Relaxed structures from a DFT study of Fe on C's site in SiC (F-43m); Fe relaxed off the site, like an interstitial beside a vacancy

They can include metastable forms, forms that only their symmetry keeps from distorting, and reference structures, such as a clean host or a free molecule. Many lattices were held, and may come from another functional.

A supercell with the defect (31 C, 1 Fe and 32 Si atoms, charge +1, net moment 1 μB), relaxed in r2SCAN:
64
Lattice="0 8.7081 0 -8.7081 0 0 0 0 8.7081" pbc="T T T"
Si -4.326 0.006 0.007
Si -6.539 6.495 0.008
Fe -6.98 0.343 0.45
C -3.271 1.096 1.097
C -1.057 3.23 1.066
C -5.418 3.313 1.101
C -7.626 5.442 1.096
C -3.26 5.435 1.096
C -5.439 7.619 1.097
C -1.14 7.595 1.092
Si -8.63 2.098 2.1
Si -4.353 2.184 2.183
Si -2.153 4.335 2.175
Si -6.525 4.365 2.186
Si -8.704 6.539 2.173
Si -4.346 6.523 2.195
Si -2.191 8.704 2.184
Si -6.4 8.651 2.425
C -1.055 1.066 3.233
C -7.596 3.23 3.235
C -3.252 3.264 3.26
C -5.44 5.443 3.276
C -1.077 5.439 3.254
C -7.622 7.595 3.318
C -3.265 7.618 3.276
C -5.383 1.119 3.357
Si -2.156 2.177 4.334
Si -8.706 4.335 4.331
Si -2.172 6.519 4.349
Si -6.524 2.191 4.381
Si -4.342 4.352 4.354
Si -6.524 6.507 4.381
Si -4.323 8.703 4.393
Si -0.006 8.704 4.368
C -7.628 1.096 5.449
C -3.261 1.099 5.438
C -1.083 3.264 5.43
C -7.627 5.435 5.437
C -3.263 5.442 5.44
C -1.099 7.618 5.443
C -5.441 3.28 5.454
C -5.44 7.615 5.45
Si -6.538 0.006 6.503
Si -4.355 2.191 6.532
Si -0.006 2.184 6.531
Si -6.529 4.377 6.519
Si -2.176 4.352 6.519
Si -4.354 6.528 6.531
Si -0.017 6.523 6.523
Si -2.215 8.703 6.5
C -5.447 1.075 7.624
C -1.18 1.119 7.561
C -7.632 3.313 7.596
C -3.276 3.28 7.618
C -1.098 5.443 7.617
C -5.442 5.451 7.62
C -7.628 7.619 7.616
C -3.273 7.615 7.617
Si -0.247 8.651 8.577
Si -2.204 2.191 8.701
Si -6.482 2.336 8.66
Si -4.342 4.377 8.707
Si -0.009 4.365 8.702
Si -2.204 6.507 8.701

A supercell with the defect (107 C, 1 Fe and 108 Si atoms, charge +1, net moment 1 μB), relaxed in r2SCAN:
216
Lattice="0 13.0622 0 -13.0622 0 0 0 0 13.0622" pbc="T T T"
Si -8.676 0.009 0.01
Si -6.529 2.185 0.002
Si -10.885 6.538 0
Si -6.527 6.539 0.001
Si -8.707 8.709 0.005
Si -4.363 8.701 -0.001
Si -0.009 8.704 0
Si -10.893 10.847 0.008
Si -6.532 10.884 0.004
Fe -11.351 0.355 0.466
C -7.619 1.096 1.1
C -3.273 1.088 1.085
C -1.054 3.225 1.058
C -9.764 3.316 1.1
C -5.443 3.269 1.09
C -11.973 5.446 1.087
C -3.254 5.43 1.086
C -7.608 5.457 1.093
C -9.797 7.623 1.092
C -5.441 7.617 1.091
C -1.091 7.619 1.089
C -11.981 9.793 1.096
C -7.624 9.801 1.096
C -3.283 9.783 1.091
C -1.146 11.942 1.087
C -9.798 11.98 1.097
C -5.447 11.974 1.092
Si -12.975 2.089 2.09
Si -6.527 0.001 2.187
Si -8.699 2.187 2.188
Si -4.356 2.178 2.176
Si -2.154 4.331 2.168
Si -10.875 4.372 2.181
Si -6.526 4.36 2.181
Si -13.061 6.532 2.176
Si -8.704 6.537 2.181
Si -4.345 6.525 2.177
Si -10.885 8.704 2.186
Si -6.528 8.705 2.183
Si -2.178 8.707 2.178
Si -8.701 10.881 2.2
Si -4.36 10.881 2.18
Si 0.001 10.89 2.176
Si -2.197 13.056 2.177
Si -10.748 13.005 2.435
C -1.05 1.059 3.227
C -11.943 3.225 3.231
C -5.442 1.09 3.269
C -7.614 3.273 3.272
C -3.252 3.256 3.256
C -5.434 5.441 3.266
C -1.078 5.428 3.255
C -9.792 5.45 3.272
C -11.975 7.619 3.268
C -7.616 7.619 3.271
C -3.259 7.615 3.265
C -9.796 9.793 3.275
C -5.441 9.793 3.27
C -1.087 9.803 3.264
C -11.972 11.942 3.323
C -7.613 11.974 3.28
C -3.272 11.971 3.269
C -9.722 1.115 3.367
Si -2.154 2.169 4.331
Si -13.053 4.331 4.331
Si -4.343 4.351 4.349
Si -2.171 6.522 4.348
Si -4.355 -0.001 4.357
Si -10.87 2.188 4.387
Si -6.524 2.182 4.361
Si -8.703 4.361 4.36
Si -10.883 6.533 4.358
Si -6.524 6.53 4.356
Si -8.702 8.702 4.362
Si -4.35 8.703 4.355
Si -0.001 8.707 4.355
Si -10.875 10.854 4.395
Si -6.523 10.879 4.363
Si -2.179 10.884 4.356
Si -8.659 13.057 4.414
Si 0 13.056 4.374
C -11.97 1.088 5.45
C -3.253 1.087 5.43
C -5.434 3.269 5.441
C -1.079 3.256 5.429
C -11.971 5.43 5.431
C -7.615 5.445 5.446
C -3.259 5.439 5.436
C -9.796 7.619 5.448
C -5.439 7.618 5.443
C -1.088 7.615 5.437
C -7.617 9.794 5.449
C -3.265 9.794 5.442
C -5.44 11.973 5.448
C -1.092 11.971 5.449
C -7.593 1.095 5.472
C -9.789 3.278 5.458
C -11.976 9.783 5.46
C -9.788 11.968 5.461
Si -10.883 -0.001 6.541
Si -6.519 0 6.545
Si -2.18 -0.001 6.532
Si -8.701 2.183 6.543
Si -4.347 2.179 6.524
Si 0.001 2.178 6.533
Si -10.883 4.361 6.537
Si -6.525 4.357 6.531
Si -2.172 4.351 6.52
Si -8.705 6.532 6.534
Si -4.35 6.528 6.527
Si 0 6.525 6.522
Si -10.884 8.701 6.54
Si -6.528 8.705 6.534
Si -2.178 8.703 6.527
Si -8.702 10.878 6.545
Si -4.354 10.881 6.531
Si -0.003 10.881 6.537
C -9.797 1.092 7.625
C -5.441 1.093 7.618
C -1.092 1.09 7.619
C -11.975 3.269 7.62
C -7.616 3.272 7.624
C -3.264 3.269 7.611
C -9.797 5.448 7.624
C -5.441 5.445 7.618
C -1.089 5.441 7.611
C -11.976 7.617 7.618
C -7.619 7.621 7.622
C -3.266 7.618 7.616
C -9.799 9.794 7.627
C -5.444 9.796 7.621
C -1.093 9.793 7.618
C -11.977 11.974 7.624
C -7.618 11.975 7.627
C -3.271 11.973 7.617
Si -8.708 0.003 8.71
Si -4.368 0 8.696
Si -0.01 0.001 8.704
Si -10.887 2.185 8.706
Si -6.532 2.183 8.709
Si -2.184 2.182 8.701
Si -8.705 4.361 8.708
Si -4.354 4.357 8.702
Si -0.003 4.36 8.703
Si -10.886 6.539 8.704
Si -6.53 6.533 8.707
Si -2.179 6.53 8.701
Si -8.708 8.709 8.711
Si -4.357 8.705 8.705
Si -0.006 8.705 8.705
Si -10.889 10.884 8.709
Si -6.533 10.883 8.71
Si -2.186 10.879 8.701
C -11.985 1.096 9.796
C -7.628 1.093 9.805
C -3.295 1.095 9.77
C -9.8 3.272 9.798
C -5.447 3.272 9.794
C -1.094 3.273 9.791
C -7.621 5.449 9.798
C -3.269 5.445 9.792
C -11.978 5.457 9.785
C -9.8 7.626 9.798
C -5.445 7.621 9.796
C -1.093 7.619 9.793
C -11.981 9.801 9.801
C -7.623 9.799 9.8
C -3.272 9.794 9.794
C -9.8 11.974 9.798
C -5.45 11.975 9.795
C -1.103 11.974 9.79
Si -2.237 13.057 10.836
Si -10.895 0.009 10.853
Si -6.533 0.003 10.885
Si -8.711 2.192 10.888
Si -4.366 2.183 10.878
Si -0.011 2.187 10.877
Si -10.882 4.387 10.862
Si -6.531 4.361 10.882
Si -2.183 4.361 10.88
Si -8.706 6.541 10.883
Si -4.357 6.532 10.882
Si -0.004 6.537 10.881
Si -10.89 8.709 10.884
Si -6.534 8.709 10.885
Si -2.185 8.702 10.879
Si -8.709 10.888 10.886
Si -4.368 10.878 10.879
Si -0.023 10.881 10.878
C -1.19 1.115 11.899
C -11.985 3.316 11.941
C -9.808 1.075 11.985
C -5.448 1.092 11.974
C -7.621 3.272 11.977
C -3.281 3.278 11.966
C -5.447 5.448 11.974
C -9.794 5.454 11.971
C -1.095 5.45 11.969
C -11.977 7.623 11.975
C -7.621 7.626 11.977
C -3.271 7.619 11.973
C -9.798 9.8 11.975
C -5.449 9.794 11.976
C -1.098 9.793 11.973
C -11.982 11.98 11.975
C -7.62 11.974 11.977
C -3.284 11.968 11.965
Si -0.258 13.005 12.925
Si -2.21 2.188 13.047
Si -10.836 2.343 13.013
Si -4.364 -0.001 13.06
Si -8.685 4.387 13.059
Si -4.36 4.361 13.06
Si -0.004 4.372 13.052
Si -2.181 6.533 13.06
Si -2.218 10.854 13.052

A supercell with the defect (31 C, 1 Fe and 32 Si atoms, charge +1, net moment 1 μB), relaxed in HSE06 with r2SCAN's correction to the forces for the k-mesh:
64
Lattice="0 8.6873 0 -8.6873 0 0 0 0 8.6873" pbc="T T T"
Si -4.32 0.01 0.008
Si -6.525 6.484 0.009
Fe -6.977 0.342 0.462
C -3.266 1.094 1.096
C -1.053 3.218 1.065
C -5.407 3.305 1.101
C -7.611 5.429 1.095
C -3.255 5.422 1.096
C -5.432 7.606 1.1
C -1.14 7.577 1.091
Si -8.599 2.082 2.084
Si -4.342 2.182 2.179
Si -2.146 4.325 2.168
Si -6.51 4.357 2.182
Si -8.684 6.526 2.168
Si -4.337 6.51 2.19
Si -2.186 8.686 2.179
Si -6.382 8.635 2.428
C -1.052 1.063 3.224
C -7.581 3.219 3.225
C -1.076 5.427 3.248
C -3.245 3.257 3.254
C -5.429 5.43 3.271
C -7.606 7.577 3.312
C -3.26 7.6 3.271
C -5.368 1.119 3.354
Si -2.149 2.173 4.32
Si -8.683 4.325 4.318
Si -4.331 4.344 4.343
Si -2.167 6.506 4.338
Si -6.509 2.19 4.371
Si -6.509 6.494 4.372
Si -4.311 8.685 4.384
Si -0.007 8.686 4.358
C -7.612 1.094 5.438
C -3.254 1.099 5.426
C -5.43 3.275 5.443
C -1.082 3.257 5.417
C -7.612 5.422 5.427
C -3.258 5.431 5.43
C -5.43 7.599 5.441
C -1.099 7.6 5.432
Si -6.524 0.01 6.492
Si -4.344 2.188 6.516
Si -0.007 2.182 6.514
Si -2.171 4.344 6.503
Si -6.514 4.37 6.504
Si -4.344 6.515 6.516
Si -0.018 6.51 6.509
Si -2.213 8.685 6.483
C -1.183 1.119 7.54
C -5.437 1.079 7.609
C -7.617 3.305 7.579
C -3.271 3.275 7.602
C -5.433 5.44 7.605
C -1.099 5.43 7.601
C -7.616 7.606 7.604
C -3.269 7.599 7.602
Si -6.465 2.336 8.637
Si -0.256 8.635 8.553
Si -2.199 2.19 8.68
Si -4.332 4.37 8.686
Si -0.01 4.357 8.682
Si -2.2 6.494 8.681

A supercell with the defect (31 C, 1 Fe and 32 Si atoms, charge +1, net moment 1 μB), relaxed in PBEsol with r2SCAN's correction to the forces for the k-mesh:
64
Lattice="0 8.7165 0 -8.7165 0 0 0 0 8.7165" pbc="T T T"
Si -2.196 2.189 0.001
Si -4.352 4.373 0.002
Si -6.541 6.481 0.003
Si -2.195 6.534 0.003
Si -4.287 8.703 0.021
Fe -6.64 0.122 0.103
C -3.27 1.106 1.109
C -5.445 3.31 1.117
C -1.089 3.268 1.078
C -3.271 5.447 1.101
C -7.644 5.451 1.106
C -5.407 7.581 1.114
C -1.126 7.622 1.108
Si -4.373 2.187 2.186
Si -6.534 4.385 2.192
Si -2.188 4.367 2.196
Si -4.357 6.527 2.209
Si -0.005 6.554 2.184
Si -2.198 8.714 2.19
Si -0.079 2.267 2.258
Si -6.497 8.667 2.283
C -5.451 1.105 3.301
C -1.087 1.079 3.267
C -7.615 3.268 3.268
C -3.275 3.268 3.274
C -5.454 5.45 3.292
C -1.094 5.451 3.273
C -7.646 7.621 3.305
C -3.274 7.63 3.283
Si -4.351 0.003 4.37
Si -6.538 2.189 4.376
Si -2.187 2.191 4.366
Si -4.36 4.361 4.368
Si -0.017 4.367 4.367
Si -6.54 6.533 4.374
Si -2.186 6.538 4.365
Si -0.011 8.714 4.377
C -7.646 1.106 5.449
C -3.27 1.098 5.449
C -5.441 7.624 5.447
C -5.456 3.274 5.457
C -1.095 3.268 5.454
C -7.638 5.447 5.45
C -3.275 5.448 5.454
C -1.104 7.63 5.453
Si -2.19 0.003 6.53
Si -4.353 2.199 6.532
Si -6.539 4.373 6.531
Si -2.189 4.361 6.539
Si -4.362 6.54 6.541
Si -0.03 6.527 6.536
Si -6.559 8.703 6.466
Si -0.007 2.187 6.552
C -5.433 1.121 7.613
C -1.121 1.105 7.63
C -7.655 3.31 7.624
C -3.277 3.274 7.636
C -5.445 5.444 7.624
C -1.113 5.45 7.633
C -7.651 7.581 7.586
C -3.268 7.624 7.62
Si -6.491 2.319 8.67
Si -0.013 4.385 8.713
Si -0.103 8.667 8.676
